Relaxed structures: NiAl

In NiAl, one Ni atom in 18 was replaced by Cu, Pt or Au. All runs used one cell of 36 atoms, in which the atoms and the lattice relaxed.

NiAl (I41/amd), relaxed in r2SCAN+rVV10+SOC:
{"group": "I4_1/amd", "origin": 2, "cell": {"a": 3.461, "c": 7.88}, "sites": [["Al", "4b", 0, 0.25, 0.375], ["Ni", "4a", 0, 0.25, 0.875]]}

Cu substituting for Ni in NiAl (I41/amd), 1 in 18, relaxed in r2SCAN:
{"group": "I-4m2", "cell": {"a": 10.442, "c": 7.877}, "sites": [["Al", "2a", 0, 0, 0], ["Al", "2c", 0, 0.5, 0.25], ["Al", "8g", 0.1664, 0.1664, 0.5], ["Al", "8h", 0.1693, 0.3307, 0.75], ["Al", "8i", 0, 0.1654, 0.2513], ["Al", "8i", 0, 0.3301, 0.0027], ["Cu", "2d", 0, 0.5, 0.75], ["Ni", "2b", 0, 0, 0.5], ["Ni", "8g", 0.1669, 0.1669, 0], ["Ni", "8h", 0.1657, 0.3343, 0.25], ["Ni", "8i", 0, 0.1678, 0.7497], ["Ni", "8i", 0, 0.3362, 0.502]]}

Cu substituting for Ni in NiAl (I41/amd), 1 in 18, relaxed in PBEsol:
{"group": "I-4m2", "cell": {"a": 10.434, "c": 7.877}, "sites": [["Al", "2a", 0, 0, 0], ["Al", "2d", 0, 0.5, 0.75], ["Al", "8g", 0.1693, 0.1693, 0.5], ["Al", "8h", 0.1664, 0.3336, 0.25], ["Al", "8i", 0, 0.1698, 0.7527], ["Al", "8i", 0, 0.3345, 0.0013], ["Cu", "2b", 0, 0, 0.5], ["Ni", "2c", 0, 0.5, 0.25], ["Ni", "8g", 0.1657, 0.1657, 0], ["Ni", "8h", 0.167, 0.333, 0.75], ["Ni", "8i", 0, 0.1639, 0.2521], ["Ni", "8i", 0, 0.3322, 0.4997]]}

Cu substituting for Ni in NiAl (I41/amd), 1 in 18, relaxed in r2SCAN+rVV10+SOC:
{"group": "I-4m2", "cell": {"a": 10.423, "c": 7.856}, "sites": [["Al", "2b", 0, 0, 0.5], ["Al", "2d", 0, 0.5, 0.75], ["Al", "8g", 0.1664, 0.1664, 0], ["Al", "8h", 0.1693, 0.3307, 0.25], ["Al", "8i", 0, 0.1655, 0.7513], ["Al", "8i", 0, 0.3302, 0.5026], ["Cu", "2c", 0, 0.5, 0.25], ["Ni", "2a", 0, 0, 0], ["Ni", "8g", 0.1669, 0.1669, 0.5], ["Ni", "8h", 0.1657, 0.3343, 0.75], ["Ni", "8i", 0, 0.1678, 0.2497], ["Ni", "8i", 0, 0.3361, 0.002]]}

Cu substituting for Ni in NiAl (I41/amd), 1 in 18, relaxed in HSE06:
{"group": "I-4m2", "cell": {"a": 10.383, "c": 7.988}, "sites": [["Al", "2a", 0, 0, 0], ["Al", "2c", 0, 0.5, 0.25], ["Al", "8g", 0.1663, 0.1663, 0.5], ["Al", "8h", 0.1701, 0.3299, 0.75], ["Al", "8i", 0, 0.1651, 0.2515], ["Al", "8i", 0, 0.3296, 0.0032], ["Cu", "2d", 0, 0.5, 0.75], ["Ni", "2b", 0, 0, 0.5], ["Ni", "8g", 0.167, 0.167, 0], ["Ni", "8h", 0.1654, 0.3346, 0.25], ["Ni", "8i", 0, 0.1682, 0.7496], ["Ni", "8i", 0, 0.3368, 0.5023]]}

Pt substituting for Ni in NiAl (I41/amd), 1 in 18, relaxed in r2SCAN:
{"group": "I-4m2", "cell": {"a": 10.454, "c": 7.931}, "sites": [["Al", "2a", 0, 0, 0], ["Al", "2c", 0, 0.5, 0.25], ["Al", "8g", 0.1657, 0.1657, 0.5], ["Al", "8h", 0.1716, 0.3284, 0.75], ["Al", "8i", 0, 0.1665, 0.2496], ["Al", "8i", 0, 0.3323, 0.0005], ["Ni", "2b", 0, 0, 0.5], ["Ni", "8g", 0.1673, 0.1673, 0], ["Ni", "8h", 0.1649, 0.3351, 0.25], ["Ni", "8i", 0, 0.1653, 0.7508], ["Ni", "8i", 0, 0.3286, 0.4954], ["Pt", "2d", 0, 0.5, 0.75]]}

Pt substituting for Ni in NiAl (I41/amd), 1 in 18, relaxed in PBEsol:
{"group": "I-4m2", "cell": {"a": 10.445, "c": 7.929}, "sites": [["Al", "2b", 0, 0, 0.5], ["Al", "2d", 0, 0.5, 0.75], ["Al", "8g", 0.1657, 0.1657, 0], ["Al", "8h", 0.1716, 0.3284, 0.25], ["Al", "8i", 0, 0.1665, 0.7496], ["Al", "8i", 0, 0.3323, 0.5004], ["Ni", "2a", 0, 0, 0], ["Ni", "8g", 0.1673, 0.1673, 0.5], ["Ni", "8h", 0.1649, 0.3351, 0.75], ["Ni", "8i", 0, 0.1654, 0.2508], ["Ni", "8i", 0, 0.3288, 0.9955], ["Pt", "2c", 0, 0.5, 0.25]]}

Pt substituting for Ni in NiAl (I41/amd), 1 in 18, relaxed in r2SCAN+rVV10+SOC:
{"group": "I-4m2", "cell": {"a": 10.434, "c": 7.907}, "sites": [["Al", "2b", 0, 0, 0.5], ["Al", "2d", 0, 0.5, 0.75], ["Al", "8g", 0.1657, 0.1657, 0], ["Al", "8h", 0.1715, 0.3285, 0.25], ["Al", "8i", 0, 0.1666, 0.7495], ["Al", "8i", 0, 0.3323, 0.5004], ["Ni", "2a", 0, 0, 0], ["Ni", "8g", 0.1673, 0.1673, 0.5], ["Ni", "8h", 0.1649, 0.3351, 0.75], ["Ni", "8i", 0, 0.1652, 0.2508], ["Ni", "8i", 0, 0.3287, 0.9956], ["Pt", "2c", 0, 0.5, 0.25]]}

Pt substituting for Ni in NiAl (I41/amd), 1 in 18, relaxed in HSE06:
{"group": "I-4m2", "cell": {"a": 10.393, "c": 8.031}, "sites": [["Al", "2a", 0, 0, 0], ["Al", "2c", 0, 0.5, 0.25], ["Al", "8g", 0.1655, 0.1655, 0.5], ["Al", "8h", 0.1721, 0.3279, 0.75], ["Al", "8i", 0, 0.167, 0.2494], ["Al", "8i", 0, 0.3327, 0.9998], ["Ni", "2b", 0, 0, 0.5], ["Ni", "8g", 0.1675, 0.1675, 0], ["Ni", "8h", 0.1646, 0.3354, 0.25], ["Ni", "8i", 0, 0.1646, 0.7511], ["Ni", "8i", 0, 0.3285, 0.496], ["Pt", "2d", 0, 0.5, 0.75]]}

Au substituting for Ni in NiAl (I41/amd), 1 in 18, relaxed in r2SCAN:
{"group": "I-4m2", "cell": {"a": 10.497, "c": 7.911}, "sites": [["Al", "2a", 0, 0, 0], ["Al", "2c", 0, 0.5, 0.25], ["Al", "8g", 0.1652, 0.1652, 0.5], ["Al", "8h", 0.1743, 0.3257, 0.75], ["Al", "8i", 0, 0.1655, 0.2505], ["Al", "8i", 0, 0.3292, 0.0033], ["Au", "2d", 0, 0.5, 0.75], ["Ni", "2b", 0, 0, 0.5], ["Ni", "8g", 0.168, 0.168, 0], ["Ni", "8h", 0.1636, 0.3364, 0.25], ["Ni", "8i", 0, 0.1661, 0.7511], ["Ni", "8i", 0, 0.3298, 0.4968]]}

Au substituting for Ni in NiAl (I41/amd), 1 in 18, relaxed in PBEsol:
{"group": "I-4m2", "cell": {"a": 10.487, "c": 7.91}, "sites": [["Al", "2a", 0, 0, 0], ["Al", "2d", 0, 0.5, 0.75], ["Al", "8g", 0.1743, 0.1743, 0.5], ["Al", "8h", 0.1653, 0.3347, 0.25], ["Al", "8i", 0, 0.1707, 0.7533], ["Al", "8i", 0, 0.3345, 0.0006], ["Au", "2b", 0, 0, 0.5], ["Ni", "2c", 0, 0.5, 0.25], ["Ni", "8g", 0.1636, 0.1636, 0], ["Ni", "8h", 0.1679, 0.3321, 0.75], ["Ni", "8i", 0, 0.17, 0.2469], ["Ni", "8i", 0, 0.3338, 0.5011]]}

Au substituting for Ni in NiAl (I41/amd), 1 in 18, relaxed in r2SCAN+rVV10+SOC:
{"group": "I-4m2", "cell": {"a": 10.476, "c": 7.886}, "sites": [["Al", "2a", 0, 0, 0], ["Al", "2d", 0, 0.5, 0.75], ["Al", "8g", 0.1741, 0.1741, 0.5], ["Al", "8h", 0.1653, 0.3347, 0.25], ["Al", "8i", 0, 0.1707, 0.7531], ["Al", "8i", 0, 0.3344, 0.0005], ["Au", "2b", 0, 0, 0.5], ["Ni", "2c", 0, 0.5, 0.25], ["Ni", "8g", 0.1637, 0.1637, 0], ["Ni", "8h", 0.1679, 0.3321, 0.75], ["Ni", "8i", 0, 0.17, 0.247], ["Ni", "8i", 0, 0.3341, 0.501]]}

Au substituting for Ni in NiAl (I41/amd), 1 in 18, relaxed in HSE06:
{"group": "I-4m2", "cell": {"a": 10.433, "c": 8.022}, "sites": [["Al", "2a", 0, 0, 0], ["Al", "2d", 0, 0.5, 0.75], ["Al", "8g", 0.1753, 0.1753, 0.5], ["Al", "8h", 0.1648, 0.3352, 0.25], ["Al", "8i", 0, 0.1706, 0.7526], ["Al", "8i", 0, 0.3339, 0.0002], ["Au", "2b", 0, 0, 0.5], ["Ni", "2c", 0, 0.5, 0.25], ["Ni", "8g", 0.1627, 0.1627, 0], ["Ni", "8h", 0.1687, 0.3313, 0.75], ["Ni", "8i", 0, 0.1703, 0.248], ["Ni", "8i", 0, 0.3349, 0.5018]]}
